Crystal record: Rb2PbClF6 (Fm-3m)

This crystal was built from Cs2PbClF6 (Fm-3m) by replacing Cs by Rb.

r2SCAN: meta-GGA DFT (VASP), gave the structure
PBEsol: plane-wave DFT (ABINIT), relaxed for itself
PET-MAD-S 1.6: machine-learned potential, relaxed for itself
LDA: plane-wave DFT (Quantum ESPRESSO), relaxed for itself

Computing times, on virtual CPUs of a shared Intel Xeon server
Method | k-points | One run
r2SCAN (VASP) | 6×6×6 | not given
r2SCAN (GPAW) | 6×6×6 | 1.7 min on 6 CPUs
PBEsol (ABINIT) | 6×6×6 | not given
LDA (Quantum ESPRESSO) | 6×6×6 | not given
TPSS (VASP) | 6×6×6 | not given
PET-MAD-S 1.6 | n/a | under 1 s on 1 CPU
One run is the wall time to compute the 10-atom cell from scratch, at fixed geometry with those k-points, plus any analysis of its bands, orbitals and charges, which differs between methods.

A machine-learned potential finds that this structure, once disturbed, distorts and gains at least 92 meV per atom. The density of states is a broadened average over interpolated bands, and can be 20% or more from the value at the Fermi level itself.

Property | r2SCAN | PBEsol | PET-MAD-S 1.6 | LDA
Formation energy (eV/atom) | −2.113 | −1.933 | −2.133 | −2.098
Volume per atom (Å³) | 21.73 | 21.62 | 21.77 | 19.51
Density of states at E_F (states/eV per atom) | 0.89 | 0.83 | n/a | 0.73
Highest phonon at Γ (cm⁻¹) | n/a | n/a | 494 | n/a

It has no band gap in r2SCAN, and the states at the Fermi level are mainly Cl p and F p.

At 0 K, local-orbital PBEsol in the program SIESTA finds it unstable, with imaginary vibration at the zone centre (down to 75i cm⁻¹).

The crystal is cubic (Fm-3m). Its primitive cell in extended XYZ format, in Å:
10
Lattice="0 4.772 4.772 4.772 0 4.772 4.772 4.772 0" pbc="T T T"
F 6.85 4.772 4.772
F 4.772 2.694 4.772
F 4.772 6.85 4.772
F 4.772 4.772 6.85
F 4.772 4.772 2.694
F 2.694 4.772 4.772
Cl 0 0 0
Rb 2.386 2.386 2.386
Rb 7.158 7.158 7.158
Pb 4.772 4.772 4.772